Relaxed structures: C18H8B2N4O4

Hydrostatic pressure was applied to C18H8B2N4O4. The atoms and the lattice relaxed at each pressure.

C18H8B2N4O4 (P-1), relaxed in r2SCAN+D3(BJ) (doubtful: two programs disagree under rVV10):
{"group": "P-1", "cell": {"a": 5.824, "b": 5.922, "c": 12.542, "alpha": 99.54, "beta": 96.97, "gamma": 107.93}, "sites": [["B", "2i", 0.4993, 0.8985, 0.5392], ["C", "2i", 0.1772, 0.2917, 0.974], ["C", "2i", 0.2366, 0.3698, 0.6414], ["C", "2i", 0.2449, 0.4036, 0.2816], ["C", "2i", 0.3684, 0.2727, 0.7104], ["C", "2i", 0.3706, 0.5803, 0.613], ["C", "2i", 0.3772, 0.3096, 0.3497], ["C", "2i", 0.3783, 0.6168, 0.252], ["C", "2i", 0.4327, 0.3967, 0.0152], ["C", "2i", 0.4556, 0.7254, 0.918], ["H", "2i", 0.0422, 0.2839, 0.6104], ["H", "2i", 0.0488, 0.3192, 0.2535], ["H", "2i", 0.2732, 0.1068, 0.7348], ["H", "2i", 0.2828, 0.7019, 0.2007], ["N", "2i", 0.0303, 0.7919, 0.0617], ["N", "2i", 0.3656, 0.8308, 0.8665], ["O", "2i", 0.2911, 0.7094, 0.5445], ["O", "2i", 0.295, 0.1099, 0.3944]]}

C18H8B2N4O4 (P-1), relaxed in rVV10 (doubtful: two programs disagree under rVV10):
{"group": "P-1", "cell": {"a": 5.788, "b": 5.91, "c": 12.642, "alpha": 99.56, "beta": 97.31, "gamma": 107.86}, "sites": [["B", "2i", 0.4992, 0.8988, 0.5393], ["C", "2i", 0.1737, 0.2886, 0.9732], ["C", "2i", 0.233, 0.3664, 0.6418], ["C", "2i", 0.242, 0.4042, 0.2795], ["C", "2i", 0.3662, 0.2693, 0.7115], ["C", "2i", 0.3687, 0.5784, 0.6135], ["C", "2i", 0.376, 0.3103, 0.3484], ["C", "2i", 0.3771, 0.6185, 0.2499], ["C", "2i", 0.4321, 0.3958, 0.0152], ["C", "2i", 0.4537, 0.7258, 0.9175], ["H", "2i", 0.0361, 0.279, 0.61], ["H", "2i", 0.0434, 0.3184, 0.2507], ["H", "2i", 0.2699, 0.1025, 0.7359], ["H", "2i", 0.2802, 0.7037, 0.1982], ["N", "2i", 0.037, 0.7966, 0.0631], ["N", "2i", 0.3609, 0.8306, 0.8653], ["O", "2i", 0.2876, 0.7077, 0.5439], ["O", "2i", 0.2918, 0.1087, 0.3935]]}

C18H8B2N4O4 (P-1), relaxed in r2SCAN+rVV10:
{"group": "P-1", "cell": {"a": 5.789, "b": 5.901, "c": 12.484, "alpha": 100.03, "beta": 96.57, "gamma": 107.86}, "sites": [["B", "2i", 0.4993, 0.8984, 0.5393], ["C", "2i", 0.1759, 0.2903, 0.9737], ["C", "2i", 0.2358, 0.3684, 0.6413], ["C", "2i", 0.2432, 0.4031, 0.2817], ["C", "2i", 0.3683, 0.2714, 0.7102], ["C", "2i", 0.3703, 0.5797, 0.6129], ["C", "2i", 0.3764, 0.3093, 0.3497], ["C", "2i", 0.3771, 0.6169, 0.2521], ["C", "2i", 0.4324, 0.3964, 0.0153], ["C", "2i", 0.4555, 0.7255, 0.9179], ["H", "2i", 0.0403, 0.2816, 0.6102], ["H", "2i", 0.0461, 0.3177, 0.2536], ["H", "2i", 0.2727, 0.1048, 0.7346], ["H", "2i", 0.281, 0.7023, 0.2009], ["N", "2i", 0.0324, 0.7941, 0.0625], ["N", "2i", 0.3656, 0.8312, 0.8663], ["O", "2i", 0.2902, 0.7085, 0.5445], ["O", "2i", 0.2939, 0.1092, 0.3944]]}

C18H8B2N4O4 (P-1), relaxed in HSE06+D3(BJ):
{"group": "P-1", "cell": {"a": 5.902, "b": 6.004, "c": 12.598, "alpha": 98.18, "beta": 97.89, "gamma": 108.36}, "sites": [["B", "2i", 0.4998, 0.8978, 0.5391], ["C", "2i", 0.1798, 0.294, 0.9736], ["C", "2i", 0.2422, 0.3728, 0.6408], ["C", "2i", 0.2457, 0.4024, 0.2814], ["C", "2i", 0.3731, 0.2765, 0.7102], ["C", "2i", 0.3737, 0.5817, 0.6122], ["C", "2i", 0.3767, 0.6139, 0.2518], ["C", "2i", 0.377, 0.3089, 0.35], ["C", "2i", 0.434, 0.3979, 0.0147], ["C", "2i", 0.4546, 0.7242, 0.9181], ["H", "2i", 0.0493, 0.2873, 0.6097], ["H", "2i", 0.0513, 0.3185, 0.2532], ["H", "2i", 0.2792, 0.1114, 0.7346], ["H", "2i", 0.2813, 0.6983, 0.2002], ["N", "2i", 0.0254, 0.7881, 0.0612], ["N", "2i", 0.3641, 0.8279, 0.8668], ["O", "2i", 0.295, 0.7101, 0.5439], ["O", "2i", 0.2969, 0.1107, 0.3943]]}

C18H8B2N4O4 (P-1), at 1 GPa, relaxed in r2SCAN+D3(BJ):
{"group": "P-1", "cell": {"a": 5.628, "b": 5.819, "c": 12.323, "alpha": 101.14, "beta": 95.61, "gamma": 107.64}, "sites": [["B", "2i", 0.4988, 0.8991, 0.5399], ["C", "2i", 0.1708, 0.2835, 0.9712], ["C", "2i", 0.2293, 0.3639, 0.6422], ["C", "2i", 0.2382, 0.4028, 0.2806], ["C", "2i", 0.3647, 0.2667, 0.7109], ["C", "2i", 0.3665, 0.5781, 0.6142], ["C", "2i", 0.3743, 0.3089, 0.3485], ["C", "2i", 0.375, 0.6192, 0.2512], ["C", "2i", 0.4315, 0.3945, 0.0149], ["C", "2i", 0.4533, 0.7265, 0.9179], ["H", "2i", 0.03, 0.2751, 0.6109], ["H", "2i", 0.0369, 0.3157, 0.2523], ["H", "2i", 0.267, 0.0983, 0.7351], ["H", "2i", 0.2767, 0.7051, 0.2004], ["N", "2i", 0.0407, 0.8044, 0.0674], ["N", "2i", 0.3608, 0.8324, 0.8664], ["O", "2i", 0.2846, 0.7073, 0.5456], ["O", "2i", 0.2897, 0.1076, 0.3936]]}

C18H8B2N4O4 (P-1), at 1 GPa, relaxed in rVV10:
{"group": "P-1", "cell": {"a": 5.621, "b": 5.804, "c": 12.449, "alpha": 101.02, "beta": 96.12, "gamma": 107.49}, "sites": [["B", "2i", 0.4983, 0.8991, 0.5399], ["C", "2i", 0.1686, 0.2813, 0.9706], ["C", "2i", 0.2241, 0.361, 0.6425], ["C", "2i", 0.2392, 0.406, 0.2787], ["C", "2i", 0.3594, 0.2628, 0.712], ["C", "2i", 0.3633, 0.5761, 0.6146], ["C", "2i", 0.3755, 0.3112, 0.3474], ["C", "2i", 0.378, 0.6231, 0.2494], ["C", "2i", 0.4312, 0.3937, 0.0149], ["C", "2i", 0.4515, 0.7274, 0.9176], ["H", "2i", 0.0233, 0.272, 0.6104], ["H", "2i", 0.0362, 0.3188, 0.2497], ["H", "2i", 0.2603, 0.0937, 0.7361], ["H", "2i", 0.2795, 0.7099, 0.198], ["N", "2i", 0.0453, 0.8073, 0.0683], ["N", "2i", 0.3564, 0.833, 0.8655], ["O", "2i", 0.2811, 0.7063, 0.5449], ["O", "2i", 0.2883, 0.1083, 0.3929]]}

C18H8B2N4O4 (P-1), at 1 GPa, relaxed in r2SCAN+rVV10:
{"group": "P-1", "cell": {"a": 5.605, "b": 5.803, "c": 12.292, "alpha": 101.47, "beta": 95.33, "gamma": 107.6}, "sites": [["B", "2i", 0.4987, 0.8989, 0.54], ["C", "2i", 0.1699, 0.2823, 0.9708], ["C", "2i", 0.2281, 0.3628, 0.6421], ["C", "2i", 0.2375, 0.4028, 0.2808], ["C", "2i", 0.3639, 0.2657, 0.7108], ["C", "2i", 0.3659, 0.5775, 0.6141], ["C", "2i", 0.3742, 0.3091, 0.3487], ["C", "2i", 0.3749, 0.6197, 0.2515], ["C", "2i", 0.4313, 0.3942, 0.0149], ["C", "2i", 0.4532, 0.7267, 0.9178], ["H", "2i", 0.028, 0.2734, 0.6106], ["H", "2i", 0.0354, 0.3153, 0.2526], ["H", "2i", 0.2657, 0.0967, 0.7349], ["H", "2i", 0.2762, 0.7059, 0.2007], ["N", "2i", 0.0422, 0.8061, 0.0681], ["N", "2i", 0.3606, 0.8326, 0.8662], ["O", "2i", 0.2836, 0.7067, 0.5456], ["O", "2i", 0.2891, 0.1074, 0.3937]]}

C18H8B2N4O4 (P-1), at 1 GPa, relaxed in HSE06+D3(BJ):
{"group": "P-1", "cell": {"a": 5.675, "b": 5.87, "c": 12.348, "alpha": 100.25, "beta": 96.16, "gamma": 107.99}, "sites": [["B", "2i", 0.4994, 0.8986, 0.5399], ["C", "2i", 0.1722, 0.2848, 0.9706], ["C", "2i", 0.2343, 0.3661, 0.6421], ["C", "2i", 0.2378, 0.4007, 0.2805], ["C", "2i", 0.3695, 0.5792, 0.6138], ["C", "2i", 0.3695, 0.2699, 0.711], ["C", "2i", 0.3725, 0.6161, 0.2511], ["C", "2i", 0.3734, 0.3076, 0.3487], ["C", "2i", 0.4324, 0.3955, 0.0144], ["C", "2i", 0.4529, 0.7256, 0.9179], ["H", "2i", 0.036, 0.277, 0.6108], ["H", "2i", 0.0376, 0.3137, 0.2523], ["H", "2i", 0.273, 0.1018, 0.7351], ["H", "2i", 0.2739, 0.7012, 0.2002], ["N", "2i", 0.0376, 0.8019, 0.0673], ["N", "2i", 0.3601, 0.83, 0.8667], ["O", "2i", 0.288, 0.7077, 0.5455], ["O", "2i", 0.2908, 0.1074, 0.3935]]}

C18H8B2N4O4 (P-1), at 2 GPa, relaxed in r2SCAN+D3(BJ):
{"group": "P-1", "cell": {"a": 5.516, "b": 5.745, "c": 12.181, "alpha": 102.2, "beta": 94.94, "gamma": 107.46}, "sites": [["B", "2i", 0.4981, 0.8993, 0.5404], ["C", "2i", 0.1669, 0.2782, 0.9694], ["C", "2i", 0.2228, 0.3594, 0.6422], ["C", "2i", 0.236, 0.4036, 0.2795], ["C", "2i", 0.3598, 0.2617, 0.7111], ["C", "2i", 0.3626, 0.576, 0.6147], ["C", "2i", 0.3739, 0.3095, 0.3476], ["C", "2i", 0.3756, 0.6222, 0.2505], ["C", "2i", 0.4309, 0.3931, 0.0148], ["C", "2i", 0.4512, 0.7273, 0.9177], ["H", "2i", 0.0207, 0.2689, 0.6102], ["H", "2i", 0.0315, 0.3151, 0.2508], ["H", "2i", 0.2601, 0.0914, 0.735], ["H", "2i", 0.2759, 0.7089, 0.1998], ["N", "2i", 0.0472, 0.8121, 0.071], ["N", "2i", 0.357, 0.8335, 0.8662], ["O", "2i", 0.2797, 0.7058, 0.546], ["O", "2i", 0.2871, 0.107, 0.3928]]}

C18H8B2N4O4 (P-1), at 2 GPa, relaxed in rVV10:
{"group": "P-1", "cell": {"a": 5.52, "b": 5.732, "c": 12.311, "alpha": 101.99, "beta": 95.51, "gamma": 107.24}, "sites": [["B", "2i", 0.4974, 0.8991, 0.5403], ["C", "2i", 0.1653, 0.2772, 0.9694], ["C", "2i", 0.2172, 0.3569, 0.6425], ["C", "2i", 0.2386, 0.4084, 0.2779], ["C", "2i", 0.3534, 0.2575, 0.712], ["C", "2i", 0.3591, 0.5741, 0.615], ["C", "2i", 0.376, 0.3127, 0.3467], ["C", "2i", 0.3803, 0.6274, 0.2488], ["C", "2i", 0.4308, 0.3925, 0.0149], ["C", "2i", 0.4496, 0.7282, 0.9174], ["H", "2i", 0.0139, 0.2669, 0.6098], ["H", "2i", 0.0328, 0.3203, 0.2484], ["H", "2i", 0.2521, 0.0867, 0.7358], ["H", "2i", 0.281, 0.7153, 0.1976], ["N", "2i", 0.051, 0.8132, 0.0708], ["N", "2i", 0.3533, 0.8349, 0.8654], ["O", "2i", 0.2763, 0.7053, 0.5453], ["O", "2i", 0.2864, 0.1087, 0.3924]]}

C18H8B2N4O4 (P-1), at 2 GPa, relaxed in r2SCAN+rVV10:
{"group": "P-1", "cell": {"a": 5.498, "b": 5.735, "c": 12.154, "alpha": 102.43, "beta": 94.71, "gamma": 107.41}, "sites": [["B", "2i", 0.498, 0.8991, 0.5404], ["C", "2i", 0.1662, 0.2775, 0.9693], ["C", "2i", 0.2218, 0.3585, 0.642], ["C", "2i", 0.2356, 0.4039, 0.2798], ["C", "2i", 0.359, 0.2608, 0.7109], ["C", "2i", 0.3621, 0.5755, 0.6145], ["C", "2i", 0.3739, 0.3098, 0.3479], ["C", "2i", 0.3756, 0.6229, 0.2508], ["C", "2i", 0.4308, 0.3929, 0.0148], ["C", "2i", 0.4511, 0.7273, 0.9176], ["H", "2i", 0.019, 0.2677, 0.6099], ["H", "2i", 0.0303, 0.315, 0.2511], ["H", "2i", 0.2589, 0.09, 0.7347], ["H", "2i", 0.2757, 0.7098, 0.2001], ["N", "2i", 0.0483, 0.8132, 0.0714], ["N", "2i", 0.3571, 0.8339, 0.8659], ["O", "2i", 0.2789, 0.7053, 0.5459], ["O", "2i", 0.2866, 0.107, 0.3929]]}

C18H8B2N4O4 (P-1), at 2 GPa, relaxed in HSE06+D3(BJ):
{"group": "P-1", "cell": {"a": 5.548, "b": 5.78, "c": 12.194, "alpha": 101.56, "beta": 95.32, "gamma": 107.72}, "sites": [["B", "2i", 0.4988, 0.899, 0.5404], ["C", "2i", 0.1679, 0.2794, 0.9688], ["C", "2i", 0.2277, 0.3616, 0.6424], ["C", "2i", 0.2348, 0.4012, 0.2796], ["C", "2i", 0.3649, 0.2649, 0.7113], ["C", "2i", 0.3656, 0.5774, 0.6146], ["C", "2i", 0.3724, 0.619, 0.2504], ["C", "2i", 0.3725, 0.3078, 0.3478], ["C", "2i", 0.4317, 0.3942, 0.0144], ["C", "2i", 0.4511, 0.7263, 0.9176], ["H", "2i", 0.0261, 0.2706, 0.6106], ["H", "2i", 0.0312, 0.3127, 0.251], ["H", "2i", 0.2662, 0.0949, 0.7352], ["H", "2i", 0.2723, 0.705, 0.1997], ["N", "2i", 0.0448, 0.81, 0.0709], ["N", "2i", 0.3567, 0.8318, 0.8666], ["O", "2i", 0.2829, 0.7064, 0.5462], ["O", "2i", 0.2877, 0.1065, 0.3928]]}

C18H8B2N4O4 (P-1), at 3 GPa, relaxed in r2SCAN+D3(BJ):
{"group": "P-1", "cell": {"a": 5.44, "b": 5.666, "c": 12.094, "alpha": 102.92, "beta": 94.68, "gamma": 107.17}, "sites": [["B", "2i", 0.497, 0.899, 0.5408], ["C", "2i", 0.164, 0.2755, 0.9689], ["C", "2i", 0.2147, 0.3548, 0.6421], ["C", "2i", 0.2382, 0.4085, 0.2784], ["C", "2i", 0.3514, 0.2551, 0.7112], ["C", "2i", 0.3574, 0.5733, 0.615], ["C", "2i", 0.3761, 0.3127, 0.3469], ["C", "2i", 0.3809, 0.6289, 0.2497], ["C", "2i", 0.4305, 0.3922, 0.0149], ["C", "2i", 0.4495, 0.7281, 0.9173], ["H", "2i", 0.0107, 0.2641, 0.6094], ["H", "2i", 0.0315, 0.3199, 0.249], ["H", "2i", 0.2492, 0.0834, 0.7348], ["H", "2i", 0.2813, 0.7175, 0.199], ["N", "2i", 0.052, 0.8162, 0.0726], ["N", "2i", 0.3533, 0.8346, 0.8654], ["O", "2i", 0.275, 0.7048, 0.5462], ["O", "2i", 0.2865, 0.1091, 0.3922]]}

C18H8B2N4O4 (P-1), at 3 GPa, relaxed in rVV10:
{"group": "P-1", "cell": {"a": 5.445, "b": 5.662, "c": 12.217, "alpha": 102.71, "beta": 95.09, "gamma": 106.94}, "sites": [["B", "2i", 0.4965, 0.8988, 0.5406], ["C", "2i", 0.1627, 0.2744, 0.9687], ["C", "2i", 0.2102, 0.353, 0.6425], ["C", "2i", 0.2403, 0.4123, 0.2769], ["C", "2i", 0.3461, 0.252, 0.7122], ["C", "2i", 0.3546, 0.5718, 0.6154], ["C", "2i", 0.3777, 0.3152, 0.346], ["C", "2i", 0.3848, 0.6328, 0.2482], ["C", "2i", 0.4303, 0.3916, 0.0149], ["C", "2i", 0.4481, 0.7291, 0.9171], ["H", "2i", 0.0053, 0.2627, 0.6091], ["H", "2i", 0.0325, 0.3239, 0.2468], ["H", "2i", 0.2427, 0.0799, 0.7357], ["H", "2i", 0.2854, 0.7224, 0.1969], ["N", "2i", 0.0553, 0.8176, 0.0726], ["N", "2i", 0.3498, 0.8358, 0.8648], ["O", "2i", 0.2721, 0.7044, 0.5455], ["O", "2i", 0.2857, 0.1105, 0.3919]]}

C18H8B2N4O4 (P-1), at 3 GPa, relaxed in r2SCAN+rVV10:
{"group": "P-1", "cell": {"a": 5.425, "b": 5.665, "c": 12.065, "alpha": 103.13, "beta": 94.45, "gamma": 107.19}, "sites": [["B", "2i", 0.4969, 0.8988, 0.5407], ["C", "2i", 0.1633, 0.2748, 0.9688], ["C", "2i", 0.2141, 0.3542, 0.6418], ["C", "2i", 0.2373, 0.4079, 0.2786], ["C", "2i", 0.3512, 0.2549, 0.711], ["C", "2i", 0.3573, 0.5729, 0.6148], ["C", "2i", 0.3758, 0.3125, 0.3471], ["C", "2i", 0.3804, 0.6284, 0.2499], ["C", "2i", 0.4304, 0.3922, 0.015], ["C", "2i", 0.4493, 0.728, 0.9171], ["H", "2i", 0.0095, 0.2631, 0.6089], ["H", "2i", 0.03, 0.3186, 0.2492], ["H", "2i", 0.2487, 0.0827, 0.7345], ["H", "2i", 0.2805, 0.7168, 0.1991], ["N", "2i", 0.053, 0.8174, 0.073], ["N", "2i", 0.3538, 0.8351, 0.8654], ["O", "2i", 0.2744, 0.7041, 0.546], ["O", "2i", 0.2859, 0.1087, 0.3923]]}

C18H8B2N4O4 (P-1), at 3 GPa, relaxed in HSE06+D3(BJ):
{"group": "P-1", "cell": {"a": 5.469, "b": 5.696, "c": 12.09, "alpha": 102.44, "beta": 95.02, "gamma": 107.38}, "sites": [["B", "2i", 0.4976, 0.8988, 0.5408], ["C", "2i", 0.1648, 0.2766, 0.9684], ["C", "2i", 0.2196, 0.357, 0.6422], ["C", "2i", 0.2368, 0.4059, 0.2783], ["C", "2i", 0.3565, 0.2584, 0.7115], ["C", "2i", 0.3604, 0.5747, 0.6149], ["C", "2i", 0.3746, 0.3108, 0.3469], ["C", "2i", 0.3776, 0.6253, 0.2495], ["C", "2i", 0.4312, 0.3934, 0.0146], ["C", "2i", 0.4493, 0.7271, 0.917], ["H", "2i", 0.016, 0.2659, 0.6097], ["H", "2i", 0.0307, 0.3174, 0.2492], ["H", "2i", 0.2555, 0.0869, 0.735], ["H", "2i", 0.2775, 0.7131, 0.1987], ["N", "2i", 0.05, 0.8142, 0.0723], ["N", "2i", 0.3532, 0.8332, 0.8659], ["O", "2i", 0.2781, 0.7054, 0.5463], ["O", "2i", 0.2871, 0.1083, 0.392]]}
